Relaxed structures: MoO3

Biaxial strain was applied to MoO3 in the (001) plane. Positive strain is tensile. The atoms and the rest of the lattice relaxed, so that the only stress is the imposed one.

MoO3 (P21/m), +1.5% biaxial strain in the (001) plane, relaxed in r2SCAN+rVV10 (our DFT code):
{"group": "P2_1/m", "cell": {"a": 3.964, "b": 3.731, "c": 6.946, "beta": 104.01}, "sites": [["Mo", "2e", 0.1736, 0.75, 0.2081], ["O", "2e", 0.0625, 0.25, 0.1329], ["O", "2e", 0.2283, 0.75, 0.4542], ["O", "2e", 0.4039, 0.25, 0.8212]]}

MoO3 (P21/m), +1.5% biaxial strain in the (001) plane, relaxed in rVV10 (our DFT code):
{"group": "P2_1/m", "cell": {"a": 4.003, "b": 3.771, "c": 7.1, "beta": 103.81}, "sites": [["Mo", "2e", 0.1711, 0.75, 0.2086], ["O", "2e", 0.0618, 0.25, 0.1335], ["O", "2e", 0.2271, 0.75, 0.4526], ["O", "2e", 0.405, 0.25, 0.8212]]}

MoO3 (P21/m), +3% biaxial strain in the (001) plane, relaxed in r2SCAN+rVV10 (our DFT code):
{"group": "P2_1/m", "cell": {"a": 4.023, "b": 3.787, "c": 6.829, "beta": 104.45}, "sites": [["Mo", "2e", 0.1794, 0.75, 0.2059], ["O", "2e", 0.069, 0.25, 0.1328], ["O", "2e", 0.228, 0.75, 0.4563], ["O", "2e", 0.4044, 0.25, 0.8201]]}

MoO3 (P21/m), +3% biaxial strain in the (001) plane, relaxed in rVV10 (our DFT code):
{"group": "P2_1/m", "cell": {"a": 4.062, "b": 3.827, "c": 6.97, "beta": 104.27}, "sites": [["Mo", "2e", 0.1771, 0.75, 0.2065], ["O", "2e", 0.0682, 0.25, 0.1334], ["O", "2e", 0.2274, 0.75, 0.4551], ["O", "2e", 0.4053, 0.25, 0.8202]]}

MoO3 (P21/m), +4.5% biaxial strain in the (001) plane, relaxed in r2SCAN+rVV10 (our DFT code):
{"group": "P2_1/m", "cell": {"a": 4.081, "b": 3.842, "c": 6.724, "beta": 104.98}, "sites": [["Mo", "2e", 0.1852, 0.75, 0.2039], ["O", "2e", 0.076, 0.25, 0.1325], ["O", "2e", 0.2287, 0.75, 0.4582], ["O", "2e", 0.4047, 0.25, 0.8188]]}

MoO3 (P21/m), +4.5% biaxial strain in the (001) plane, relaxed in rVV10 (our DFT code):
{"group": "P2_1/m", "cell": {"a": 4.121, "b": 3.882, "c": 6.854, "beta": 104.76}, "sites": [["Mo", "2e", 0.1827, 0.75, 0.2045], ["O", "2e", 0.0746, 0.25, 0.133], ["O", "2e", 0.2275, 0.75, 0.4573], ["O", "2e", 0.4059, 0.25, 0.819]]}

MoO3 (P21/m), +4.5% biaxial strain in the (001) plane, relaxed in LDA (CP2K):
{"group": "P2_1/m", "cell": {"a": 3.991, "b": 3.851, "c": 6.599, "beta": 105.09}, "sites": [["Mo", "2e", 0.1755, 0.75, 0.2065], ["O", "2e", 0.0755, 0.25, 0.1354], ["O", "2e", 0.23, 0.75, 0.4689], ["O", "2e", 0.3993, 0.25, 0.8193]]}

MoO3 (P21/m), +4.5% biaxial strain in the (001) plane, other dimensions held, relaxed in r2SCAN+rVV10 (our DFT code):
{"group": "P2_1/m", "cell": {"a": 4.082, "b": 3.842, "c": 7.095, "beta": 104.14}, "sites": [["Mo", "2e", 0.1794, 0.75, 0.1949], ["O", "2e", 0.0724, 0.25, 0.1262], ["O", "2e", 0.2187, 0.75, 0.435], ["O", "2e", 0.4092, 0.25, 0.8264]]}

MoO3 (P21/m), +4.5% biaxial strain in the (001) plane, other dimensions held, relaxed in rVV10 (our DFT code):
{"group": "P2_1/m", "cell": {"a": 4.121, "b": 3.882, "c": 7.263, "beta": 103.94}, "sites": [["Mo", "2e", 0.1764, 0.75, 0.195], ["O", "2e", 0.0706, 0.25, 0.1264], ["O", "2e", 0.217, 0.75, 0.4328], ["O", "2e", 0.4108, 0.25, 0.8271]]}
